Relaxed structures: Rb3LaCl6

In Rb3LaCl6, one La atom in 4 was replaced by Ba or Hf. All runs used one cell of 40 atoms, in which the atoms and the lattice relaxed.

Rb3LaCl6 (R-3), relaxed in r2SCAN:
{"group": "R-3", "cell": {"a": 8.235, "c": 19.53}, "sites": [["Cl", "18f", 0.0354, 0.748, 0.586], ["La", "3b", 0, 0, 0.5], ["Rb", "3a", 0, 0, 0], ["Rb", "6c", 0, 0, 0.279]]}

Rb3LaCl6 (R-3), relaxed in r2SCAN+D3(BJ):
{"group": "R-3", "cell": {"a": 8.202, "c": 19.138}, "sites": [["Cl", "18f", 0.0361, 0.7466, 0.5865], ["La", "3b", 0, 0, 0.5], ["Rb", "3a", 0, 0, 0], ["Rb", "6c", 0, 0, 0.2756]]}

Ba substituting for La in Rb3LaCl6 (R-3), 1 in 4, spin-polarized, relaxed in r2SCAN:
{"group": "R-3", "cell": {"a": 16.527, "c": 19.899}, "sites": [["Ba", "3b", 0, 0, 0.5], ["Cl", "18f", 0.0105, 0.1457, 0.403], ["Cl", "18f", 0.0166, 0.6428, 0.4153], ["Cl", "18f", 0.0239, 0.2099, 0.7479], ["Cl", "18f", 0.0418, 0.8542, 0.9172], ["La", "9d", 0, 0.5, 0.5], ["Rb", "3a", 0, 0, 0], ["Rb", "6c", 0, 0, 0.278], ["Rb", "9e", 0, 0.5, 0], ["Rb", "18f", 0.006, 0.5037, 0.7165]]}

Ba substituting for La in Rb3LaCl6 (R-3), 1 in 4, spin-polarized, relaxed in PBEsol:
{"group": "R-3", "cell": {"a": 16.322, "c": 19.821}, "sites": [["Ba", "3b", 0, 0, 0.5], ["Cl", "18f", 0.0102, 0.1452, 0.4033], ["Cl", "18f", 0.0156, 0.6425, 0.4156], ["Cl", "18f", 0.0247, 0.2096, 0.7477], ["Cl", "18f", 0.0416, 0.8533, 0.9174], ["La", "9d", 0, 0.5, 0.5], ["Rb", "3a", 0, 0, 0], ["Rb", "6c", 0, 0, 0.2804], ["Rb", "9e", 0, 0.5, 0], ["Rb", "18f", 0.0056, 0.5031, 0.7146]]}

Ba substituting for La in Rb3LaCl6 (R-3), 1 in 4, spin-polarized, relaxed in r2SCAN+D3(BJ):
{"group": "R-3", "cell": {"a": 16.494, "c": 19.359}, "sites": [["Ba", "3b", 0, 0, 0.5], ["Cl", "18f", 0.0105, 0.1474, 0.4038], ["Cl", "18f", 0.0179, 0.6437, 0.4139], ["Cl", "18f", 0.0224, 0.2089, 0.7476], ["Cl", "18f", 0.0415, 0.8545, 0.9182], ["La", "9d", 0, 0.5, 0.5], ["Rb", "3a", 0, 0, 0], ["Rb", "6c", 0, 0, 0.2751], ["Rb", "9e", 0, 0.5, 0], ["Rb", "18f", 0.0065, 0.5049, 0.7216]]}

Hf substituting for La in Rb3LaCl6 (R-3), 1 in 4, spin-polarized, relaxed in r2SCAN:
{"group": "R-3", "cell": {"a": 16.402, "c": 18.984}, "sites": [["Cl", "18f", 0.0193, 0.6452, 0.4123], ["Cl", "18f", 0.021, 0.2028, 0.7476], ["Cl", "18f", 0.03, 0.1426, 0.4271], ["Cl", "18f", 0.0391, 0.8447, 0.9236], ["Hf", "3b", 0, 0, 0.5], ["La", "9d", 0, 0.5, 0.5], ["Rb", "3a", 0, 0, 0], ["Rb", "6c", 0, 0, 0.29], ["Rb", "9e", 0, 0.5, 0], ["Rb", "18f", 0.0094, 0.5052, 0.2709]]}

Hf substituting for La in Rb3LaCl6 (R-3), 1 in 4, spin-polarized, relaxed in PBEsol:
{"group": "R-3", "cell": {"a": 16.207, "c": 18.966}, "sites": [["Cl", "18f", 0.0185, 0.6445, 0.4122], ["Cl", "18f", 0.0217, 0.203, 0.7474], ["Cl", "18f", 0.0268, 0.1412, 0.4268], ["Cl", "18f", 0.039, 0.8448, 0.923], ["Hf", "3b", 0, 0, 0.5], ["La", "9d", 0, 0.5, 0.5], ["Rb", "3a", 0, 0, 0], ["Rb", "6c", 0, 0, 0.2928], ["Rb", "9e", 0, 0.5, 0], ["Rb", "18f", 0.008, 0.5043, 0.2745]]}

Hf substituting for La in Rb3LaCl6 (R-3), 1 in 4, spin-polarized, relaxed in r2SCAN+D3(BJ):
{"group": "R-3", "cell": {"a": 16.326, "c": 18.611}, "sites": [["Cl", "18f", 0.0195, 0.6463, 0.4119], ["Cl", "18f", 0.0198, 0.2018, 0.7474], ["Cl", "18f", 0.0314, 0.144, 0.4266], ["Cl", "18f", 0.0382, 0.8443, 0.9246], ["Hf", "3b", 0, 0, 0.5], ["La", "9d", 0, 0.5, 0.5], ["Rb", "3a", 0, 0, 0], ["Rb", "6c", 0, 0, 0.287], ["Rb", "9e", 0, 0.5, 0], ["Rb", "18f", 0.0101, 0.5058, 0.2672]]}
